Relaxed structures: MoN

In MoN, one Mo atom in 16 (site 1 of 2) was replaced by Cr or Ag. All runs used one cell of 32 atoms, in which the atoms and the lattice relaxed.

MoN (P63mc), relaxed in OFR2 (VASP):
{"group": "P6_3mc", "cell": {"a": 5.72, "c": 5.641}, "sites": [["Mo", "2a", 0, 0, 0.4958], ["Mo", "6c", 0.0259, 0.5129, 0.0018], ["N", "2b", "1/3", "2/3", 0.7269], ["N", "6c", 0.1666, 0.3332, 0.2581]]}

MoN (P63mc), relaxed in HSEsol (our DFT code):
{"group": "P6_3mc", "cell": {"a": 5.659, "c": 5.576}, "sites": [["Mo", "2a", 0, 0, 0.4969], ["Mo", "6c", 0.028, 0.514, 0.0019], ["N", "2b", "1/3", "2/3", 0.728], ["N", "6c", 0.1665, 0.333, 0.2573]]}

Cr substituting for Mo (site 1 of 2) in MoN (P63mc), 1 in 16, relaxed in r2SCAN (our DFT code):
{"group": "P3m1", "cell": {"a": 5.724, "c": 11.209}, "sites": [["Cr", "1a", 0, 0, 0.4953], ["Mo", "1a", 0, 0, 0.2516], ["Mo", "1a", 0, 0, 0.7441], ["Mo", "1a", 0, 0, 0.998], ["Mo", "3d", 0.0279, 0.514, 0.0013], ["Mo", "3d", 0.0301, 0.515, 0.5006], ["Mo", "3d", 0.5139, 0.0277, 0.2525], ["Mo", "3d", 0.5142, 0.0284, 0.7499], ["N", "1b", "1/3", "2/3", 0.3636], ["N", "1b", "1/3", "2/3", 0.8627], ["N", "1c", "2/3", "1/3", 0.1145], ["N", "1c", "2/3", "1/3", 0.612], ["N", "3d", 0.1638, 0.3275, 0.6246], ["N", "3d", 0.1665, 0.3329, 0.1307], ["N", "3d", 0.3281, 0.164, 0.3833], ["N", "3d", 0.3333, 0.1666, 0.8782]]}

Cr substituting for Mo (site 1 of 2) in MoN (P63mc), 1 in 16, relaxed in PBEsol (our DFT code):
{"group": "P3m1", "cell": {"a": 5.667, "c": 11.186}, "sites": [["Cr", "1a", 0, 0, 0.4939], ["Mo", "1a", 0, 0, 0.2504], ["Mo", "1a", 0, 0, 0.7435], ["Mo", "1a", 0, 0, 0.9972], ["Mo", "3d", 0.0204, 0.5102, 0.0014], ["Mo", "3d", 0.0228, 0.5114, 0.5008], ["Mo", "3d", 0.5101, 0.0201, 0.2526], ["Mo", "3d", 0.5101, 0.0202, 0.7501], ["N", "1b", "1/3", "2/3", 0.3664], ["N", "1b", "1/3", "2/3", 0.8658], ["N", "1c", "2/3", "1/3", 0.1171], ["N", "1c", "2/3", "1/3", 0.6149], ["N", "3d", 0.1638, 0.3277, 0.6245], ["N", "3d", 0.1664, 0.3328, 0.1296], ["N", "3d", 0.3278, 0.1639, 0.3822], ["N", "3d", 0.3333, 0.1667, 0.8775]]}

Cr substituting for Mo (site 1 of 2) in MoN (P63mc), 1 in 16, relaxed in OFR2 (VASP):
{"group": "P3m1", "cell": {"a": 5.705, "c": 11.221}, "sites": [["Cr", "1a", 0, 0, 0.4951], ["Mo", "1a", 0, 0, 0.2513], ["Mo", "1a", 0, 0, 0.744], ["Mo", "1a", 0, 0, 0.9978], ["Mo", "3d", 0.025, 0.5125, 0.0012], ["Mo", "3d", 0.0273, 0.5136, 0.5006], ["Mo", "3d", 0.5125, 0.0249, 0.2525], ["Mo", "3d", 0.5126, 0.0252, 0.7499], ["N", "1b", "1/3", "2/3", 0.3639], ["N", "1b", "1/3", "2/3", 0.8632], ["N", "1c", "2/3", "1/3", 0.1147], ["N", "1c", "2/3", "1/3", 0.6124], ["N", "3d", 0.1639, 0.3278, 0.6248], ["N", "3d", 0.1665, 0.3329, 0.1305], ["N", "3d", 0.3284, 0.1642, 0.3831], ["N", "3d", 0.3333, 0.1666, 0.8782]]}

Cr substituting for Mo (site 1 of 2) in MoN (P63mc), 1 in 16, relaxed in HSE06 (our DFT code):
{"group": "P3m1", "cell": {"a": 5.679, "c": 11.143}, "sites": [["Cr", "1a", 0, 0, 0.4971], ["Mo", "1a", 0, 0, 0.2524], ["Mo", "1a", 0, 0, 0.745], ["Mo", "1a", 0, 0, 0.9987], ["Mo", "3d", 0.0285, 0.5143, 0.0014], ["Mo", "3d", 0.0307, 0.5154, 0.5007], ["Mo", "3d", 0.5145, 0.029, 0.2524], ["Mo", "3d", 0.5145, 0.0291, 0.75], ["N", "1b", "1/3", "2/3", 0.3642], ["N", "1b", "1/3", "2/3", 0.8636], ["N", "1c", "2/3", "1/3", 0.1152], ["N", "1c", "2/3", "1/3", 0.6125], ["N", "3d", 0.1643, 0.3286, 0.6239], ["N", "3d", 0.1662, 0.3325, 0.1304], ["N", "3d", 0.3301, 0.165, 0.3822], ["N", "3d", 0.333, 0.1665, 0.8777]]}

Cr substituting for Mo (site 1 of 2) in MoN (P63mc), 1 in 16, relaxed in HSEsol (our DFT code):
{"group": "P3m1", "cell": {"a": 5.643, "c": 11.094}, "sites": [["Cr", "1a", 0, 0, 0.4971], ["Mo", "1a", 0, 0, 0.2524], ["Mo", "1a", 0, 0, 0.7451], ["Mo", "1a", 0, 0, 0.9987], ["Mo", "3d", 0.0272, 0.5136, 0.0013], ["Mo", "3d", 0.0295, 0.5148, 0.5006], ["Mo", "3d", 0.5138, 0.0276, 0.2524], ["Mo", "3d", 0.5138, 0.0277, 0.7499], ["N", "1b", "1/3", "2/3", 0.3644], ["N", "1b", "1/3", "2/3", 0.8638], ["N", "1c", "2/3", "1/3", 0.1154], ["N", "1c", "2/3", "1/3", 0.6127], ["N", "3d", 0.164, 0.3281, 0.6239], ["N", "3d", 0.1663, 0.3326, 0.1303], ["N", "3d", 0.3294, 0.1647, 0.3824], ["N", "3d", 0.3331, 0.1665, 0.8777]]}

Ag substituting for Mo (site 1 of 2) in MoN (P63mc), 1 in 16, relaxed in r2SCAN (our DFT code):
{"group": "P3m1", "cell": {"a": 5.781, "c": 11.289}, "sites": [["Ag", "1a", 0, 0, 0.5016], ["Mo", "1a", 0, 0, 0.2485], ["Mo", "1a", 0, 0, 0.7501], ["Mo", "1a", 0, 0, 0.9976], ["Mo", "3d", 0.0319, 0.5159, 0.0007], ["Mo", "3d", 0.0364, 0.5182, 0.5013], ["Mo", "3d", 0.5137, 0.0274, 0.7527], ["Mo", "3d", 0.5182, 0.0363, 0.2485], ["N", "1b", "1/3", "2/3", 0.3609], ["N", "1b", "1/3", "2/3", 0.8654], ["N", "1c", "2/3", "1/3", 0.1095], ["N", "1c", "2/3", "1/3", 0.6113], ["N", "3d", 0.1653, 0.3306, 0.1263], ["N", "3d", 0.1766, 0.3532, 0.6379], ["N", "3d", 0.333, 0.1665, 0.8805], ["N", "3d", 0.3538, 0.1769, 0.3722]]}

Ag substituting for Mo (site 1 of 2) in MoN (P63mc), 1 in 16, relaxed in PBEsol (our DFT code):
{"group": "P3m1", "cell": {"a": 5.718, "c": 11.262}, "sites": [["Ag", "1a", 0, 0, 0.5], ["Mo", "1a", 0, 0, 0.2482], ["Mo", "1a", 0, 0, 0.7487], ["Mo", "1a", 0, 0, 0.9973], ["Mo", "3d", 0.0241, 0.512, 0.0009], ["Mo", "3d", 0.0268, 0.5134, 0.5012], ["Mo", "3d", 0.5104, 0.0208, 0.7526], ["Mo", "3d", 0.5127, 0.0254, 0.2492], ["N", "1b", "1/3", "2/3", 0.3638], ["N", "1b", "1/3", "2/3", 0.867], ["N", "1c", "2/3", "1/3", 0.1129], ["N", "1c", "2/3", "1/3", 0.6143], ["N", "3d", 0.1657, 0.3314, 0.1258], ["N", "3d", 0.1754, 0.3507, 0.6362], ["N", "3d", 0.3329, 0.1664, 0.8798], ["N", "3d", 0.3539, 0.177, 0.372]]}

Ag substituting for Mo (site 1 of 2) in MoN (P63mc), 1 in 16, relaxed in OFR2 (VASP):
{"group": "P3m1", "cell": {"a": 5.758, "c": 11.296}, "sites": [["Ag", "1a", 0, 0, 0.5011], ["Mo", "1a", 0, 0, 0.2487], ["Mo", "1a", 0, 0, 0.7494], ["Mo", "1a", 0, 0, 0.9976], ["Mo", "3d", 0.0288, 0.5144, 0.0007], ["Mo", "3d", 0.0326, 0.5163, 0.5009], ["Mo", "3d", 0.5124, 0.0248, 0.7525], ["Mo", "3d", 0.5161, 0.0322, 0.2487], ["N", "1b", "1/3", "2/3", 0.3609], ["N", "1b", "1/3", "2/3", 0.8652], ["N", "1c", "2/3", "1/3", 0.1102], ["N", "1c", "2/3", "1/3", 0.6115], ["N", "3d", 0.1655, 0.331, 0.1266], ["N", "3d", 0.1759, 0.3518, 0.6373], ["N", "3d", 0.333, 0.1665, 0.8805], ["N", "3d", 0.3537, 0.1768, 0.3728]]}

Ag substituting for Mo (site 1 of 2) in MoN (P63mc), 1 in 16, relaxed in HSE06 (our DFT code):
{"group": "P3m1", "cell": {"a": 5.742, "c": 11.216}, "sites": [["Ag", "1a", 0, 0, 0.5024], ["Mo", "1a", 0, 0, 0.2486], ["Mo", "1a", 0, 0, 0.7512], ["Mo", "1a", 0, 0, 0.9977], ["Mo", "3d", 0.0329, 0.5165, 0.0007], ["Mo", "3d", 0.0387, 0.5193, 0.5015], ["Mo", "3d", 0.5141, 0.0281, 0.7532], ["Mo", "3d", 0.5192, 0.0384, 0.2483], ["N", "1b", "1/3", "2/3", 0.3613], ["N", "1b", "1/3", "2/3", 0.8662], ["N", "1c", "2/3", "1/3", 0.1094], ["N", "1c", "2/3", "1/3", 0.612], ["N", "3d", 0.1648, 0.3297, 0.1256], ["N", "3d", 0.1782, 0.3563, 0.6376], ["N", "3d", 0.3331, 0.1666, 0.88], ["N", "3d", 0.3553, 0.1777, 0.3719]]}

Ag substituting for Mo (site 1 of 2) in MoN (P63mc), 1 in 16, relaxed in HSEsol (our DFT code):
{"group": "P3m1", "cell": {"a": 5.703, "c": 11.166}, "sites": [["Ag", "1a", 0, 0, 0.5022], ["Mo", "1a", 0, 0, 0.249], ["Mo", "1a", 0, 0, 0.7509], ["Mo", "1a", 0, 0, 0.9979], ["Mo", "3d", 0.0315, 0.5157, 0.0006], ["Mo", "3d", 0.0369, 0.5185, 0.5013], ["Mo", "3d", 0.5134, 0.0269, 0.7531], ["Mo", "3d", 0.5182, 0.0365, 0.2483], ["N", "1b", "1/3", "2/3", 0.3613], ["N", "1b", "1/3", "2/3", 0.8661], ["N", "1c", "2/3", "1/3", 0.1098], ["N", "1c", "2/3", "1/3", 0.6121], ["N", "3d", 0.1649, 0.3299, 0.1258], ["N", "3d", 0.1777, 0.3554, 0.6372], ["N", "3d", 0.333, 0.1665, 0.88], ["N", "3d", 0.3552, 0.1776, 0.3723]]}
